Relaxed structures: TaMo3Se8

One point defect at a time was put into a sheet of TaMo3Se8: Se vacancy (site 2 of 4); Se vacancy (site 4 of 4). The perfect cell has 36 atoms. Its lattice was held, and the atoms relaxed.

A sheet of TaMo3Se8, relaxed in r2SCAN:
36
Lattice="10.1068 0 0 0 11.6606 0 0 0 16.3996" pbc="T T F"
Se 1.684 4.906 6.539
Se 5.053 4.906 6.539
Se 8.422 4.906 6.539
Se 0 1.902 6.569
Se 3.369 1.902 6.569
Se 6.738 1.902 6.569
Se 0 7.791 6.557
Se 3.369 7.791 6.557
Se 6.738 7.791 6.557
Se 1.684 10.658 6.564
Se 5.053 10.658 6.564
Se 8.422 10.658 6.564
Mo 1.684 0.919 8.204
Mo 5.053 0.919 8.204
Mo 8.422 0.919 8.204
Ta 0 3.92 8.204
Ta 3.369 3.92 8.204
Ta 6.738 3.92 8.204
Mo 1.684 6.848 8.204
Mo 5.053 6.848 8.204
Mo 8.422 6.848 8.204
Mo 0 9.707 8.204
Mo 3.369 9.707 8.204
Mo 6.738 9.707 8.204
Se 0 1.902 9.838
Se 3.369 1.902 9.838
Se 6.738 1.902 9.838
Se 0 7.791 9.85
Se 3.369 7.791 9.85
Se 6.738 7.791 9.85
Se 1.684 10.658 9.844
Se 5.053 10.658 9.844
Se 8.422 10.658 9.844
Se 1.684 4.906 9.868
Se 5.053 4.906 9.868
Se 8.422 4.906 9.868

A sheet of TaMo3Se8, relaxed in PBEsol:
36
Lattice="9.9186 0 0 0 11.4635 0 0 0 16.3996" pbc="T T F"
Se 1.653 4.827 6.515
Se 4.959 4.827 6.515
Se 8.265 4.827 6.515
Se 0 7.659 6.542
Se 3.306 7.659 6.542
Se 6.612 7.659 6.542
Se 1.653 10.478 6.547
Se 4.959 10.478 6.547
Se 8.265 10.478 6.547
Se 0 1.869 6.553
Se 3.306 1.869 6.553
Se 6.612 1.869 6.553
Mo 1.653 0.901 8.204
Mo 4.959 0.901 8.204
Mo 8.265 0.901 8.204
Ta 0 3.851 8.204
Ta 3.306 3.851 8.204
Ta 6.612 3.851 8.204
Mo 1.653 6.731 8.204
Mo 4.959 6.731 8.204
Mo 8.265 6.731 8.204
Mo 0 9.544 8.204
Mo 3.306 9.544 8.204
Mo 6.612 9.544 8.204
Se 0 1.869 9.854
Se 3.306 1.869 9.854
Se 6.612 1.869 9.854
Se 1.653 4.827 9.892
Se 4.959 4.827 9.892
Se 8.265 4.827 9.892
Se 0 7.659 9.865
Se 3.306 7.659 9.865
Se 6.612 7.659 9.865
Se 1.653 10.478 9.86
Se 4.959 10.478 9.86
Se 8.265 10.478 9.86

A neutral Se vacancy (site 2 of 4) in a sheet of TaMo3Se8, 36-atom cell, relaxed in r2SCAN:
35
Lattice="10.1068 0 0 0 11.6606 0 0 0 16.3996" pbc="T T F"
Se 3.352 7.775 6.53
Se 6.755 7.775 6.53
Se 5.053 10.648 6.523
Se 3.313 1.89 6.584
Se 6.793 1.89 6.584
Se 1.629 4.831 6.564
Se 8.478 4.831 6.564
Se 5.053 4.854 6.58
Se 0 7.817 6.555
Se 1.637 10.752 6.554
Se 8.469 10.752 6.554
Mo 5.053 0.893 8.176
Mo 1.647 0.959 8.242
Mo 8.46 0.959 8.242
Ta 3.301 3.902 8.227
Ta 6.805 3.902 8.227
Mo 1.679 6.842 8.187
Mo 5.053 6.847 8.176
Mo 8.428 6.842 8.187
Mo 3.355 9.713 8.161
Mo 6.752 9.713 8.161
Mo 0 9.76 8.199
Ta 0 3.839 8.311
Se 3.38 1.874 9.843
Se 6.727 1.874 9.843
Se 5.053 4.902 9.84
Se 0 7.814 9.819
Se 3.366 7.8 9.814
Se 6.741 7.8 9.814
Se 5.053 10.635 9.795
Se 1.701 10.689 9.841
Se 8.406 10.689 9.841
Se 0 1.899 9.911
Se 1.659 4.927 9.908
Se 8.447 4.927 9.908

A neutral Se vacancy (site 2 of 4) in a sheet of TaMo3Se8, 36-atom cell, relaxed in PBEsol:
35
Lattice="9.9186 0 0 0 11.4635 0 0 0 16.3996" pbc="T T F"
Se 4.959 4.787 6.538
Se 0 7.68 6.532
Se 3.29 7.65 6.515
Se 6.628 7.65 6.515
Se 4.959 10.492 6.515
Se 1.606 10.562 6.54
Se 8.313 10.562 6.54
Se 3.232 1.858 6.558
Se 6.687 1.858 6.558
Se 1.61 4.754 6.552
Se 8.309 4.754 6.552
Mo 4.959 0.918 8.176
Ta 3.279 3.82 8.224
Ta 6.64 3.82 8.224
Mo 1.643 6.729 8.186
Mo 4.959 6.728 8.174
Mo 8.275 6.729 8.186
Mo 0 9.58 8.203
Mo 3.294 9.553 8.162
Mo 6.625 9.553 8.162
Mo 1.615 0.926 8.251
Mo 8.304 0.926 8.251
Ta 0 3.775 8.299
Se 0 7.668 9.843
Se 3.305 7.671 9.827
Se 6.613 7.671 9.827
Se 4.959 10.481 9.806
Se 3.308 1.844 9.869
Se 6.61 1.844 9.869
Se 0 1.856 9.932
Se 1.641 4.84 9.908
Se 4.959 4.836 9.874
Se 8.278 4.84 9.908
Se 1.669 10.494 9.86
Se 8.249 10.494 9.86

A neutral Se vacancy (site 4 of 4) in a sheet of TaMo3Se8, 36-atom cell, relaxed in r2SCAN:
35
Lattice="10.1068 0 0 0 11.6606 0 0 0 16.3996" pbc="T T F"
Se 6.738 1.909 6.541
Se 5.032 10.624 6.531
Se 8.444 10.624 6.531
Se 0.027 1.999 6.564
Se 3.341 1.999 6.564
Se 4.938 4.905 6.553
Se 8.538 4.905 6.553
Se 0.067 7.694 6.594
Se 3.302 7.694 6.594
Se 6.738 7.751 6.572
Se 1.684 10.688 6.559
Mo 5.042 0.906 8.149
Mo 8.434 0.906 8.149
Ta 6.738 3.974 8.146
Mo 1.684 0.987 8.194
Ta 0.155 3.981 8.239
Ta 3.214 3.981 8.239
Mo 5.021 6.83 8.223
Mo 8.455 6.83 8.223
Mo 0.016 9.697 8.194
Mo 3.353 9.697 8.194
Mo 6.738 9.706 8.176
Mo 1.684 6.73 8.298
Se 3.393 1.934 9.822
Se 6.738 1.907 9.76
Se 10.083 1.934 9.822
Se 6.738 7.791 9.836
Se 1.684 10.695 9.821
Se 5.048 10.664 9.813
Se 8.428 10.664 9.813
Se 5.035 4.874 9.863
Se 8.44 4.874 9.863
Se 0.023 7.789 9.88
Se 3.346 7.789 9.88
Se 1.684 4.886 10.074

A neutral Se vacancy (site 4 of 4) in a sheet of TaMo3Se8, 36-atom cell, relaxed in PBEsol:
35
Lattice="9.9186 0 0 0 11.4635 0 0 0 16.3996" pbc="T T F"
Se 6.612 1.868 6.525
Se 0.029 1.961 6.547
Se 3.277 1.961 6.547
Se 4.845 4.829 6.532
Se 8.38 4.829 6.532
Se 4.939 10.443 6.52
Se 8.286 10.443 6.52
Se 1.653 10.502 6.55
Se 0.067 7.568 6.582
Se 3.239 7.568 6.582
Se 6.612 7.62 6.562
Mo 4.949 0.895 8.149
Mo 8.275 0.895 8.149
Ta 6.612 3.904 8.135
Mo 1.653 0.961 8.194
Ta 0.139 3.906 8.229
Ta 3.167 3.906 8.229
Mo 4.926 6.714 8.224
Mo 8.299 6.714 8.224
Mo 0.012 9.533 8.198
Mo 3.294 9.533 8.198
Mo 6.612 9.542 8.18
Mo 1.653 6.625 8.302
Se 3.329 1.901 9.834
Se 6.612 1.873 9.775
Se 9.896 1.901 9.834
Se 1.653 10.512 9.838
Se 4.956 10.49 9.829
Se 8.269 10.49 9.829
Se 4.942 4.794 9.877
Se 8.282 4.794 9.877
Se 0.021 7.659 9.896
Se 3.286 7.659 9.896
Se 6.612 7.659 9.85
Se 1.653 4.802 10.08
